Ti3Co5Al2 (P4/mmm)

The starting structure is that of TiCo (Pm-3m), with 2/5 of the Ti replaced by Al in one ordered arrangement.

We optimised the atoms and lattice with plane-wave PBEsol, keeping the symmetry. For comparison we relaxed it with the machine-learned potential SevenNet-0 and r2SCAN.

Computing times, on virtual CPUs of a shared AMD EPYC server
Method | k-points | One run
PBEsol | 10×10×2 | 56 s on 1 CPU
r2SCAN | 10×10×2 | 46 s on 1 CPU
SevenNet-0 | n/a | under 1 s on 1 CPU
One run is the wall time to compute the 10-atom cell from scratch, at fixed geometry with those k-points, plus any analysis of its bands, orbitals and charges, which differs between methods.

PBEsol: This metal's phonons change too much with the k-mesh or smearing to give. The spins were started parallel, and another order may lie lower.

Property | PBEsol | SevenNet-0 | r2SCAN
Formation energy (eV/atom) | −0.525 | −0.555 | n/a
Spin moment per atom (μB) | 0.23 | n/a | 0.32
Volume per atom (Å³) | 12.19 | 12.66 | n/a
Bulk modulus (GPa) | 184 | 160 | n/a

It has no band gap in PBEsol, and the states at the Fermi level are mainly Co d and Ti d. The hybrid HSE06 in a DFT program has no result, as its electronic state failed the program's own checks. The force field EAM has no result, as it relaxes the parent to another structure.

At 0 K, PBEsol finds no imaginary vibration at the zone centre.

The crystal is tetragonal (P4/mmm). Its primitive cell in JSON:
{"lattice_angstrom": [[2.9122, 0.0, 0.0], [0.0, 2.9122, 0.0], [0.0, 0.0, 14.3748]], "species": ["Al", "Al", "Ti", "Ti", "Ti", "Co", "Co", "Co", "Co", "Co"], "fractional": [[0.0, 0.0, 0.6969], [0.0, 0.0, 0.3031], [0.0, 0.0, 0.8949], [0.0, 0.0, 0.1051], [0.0, 0.0, 0.5], [0.5, 0.5, 0.796], [0.5, 0.5, 0.0], [0.5, 0.5, 0.204], [0.5, 0.5, 0.4028], [0.5, 0.5, 0.5972]]}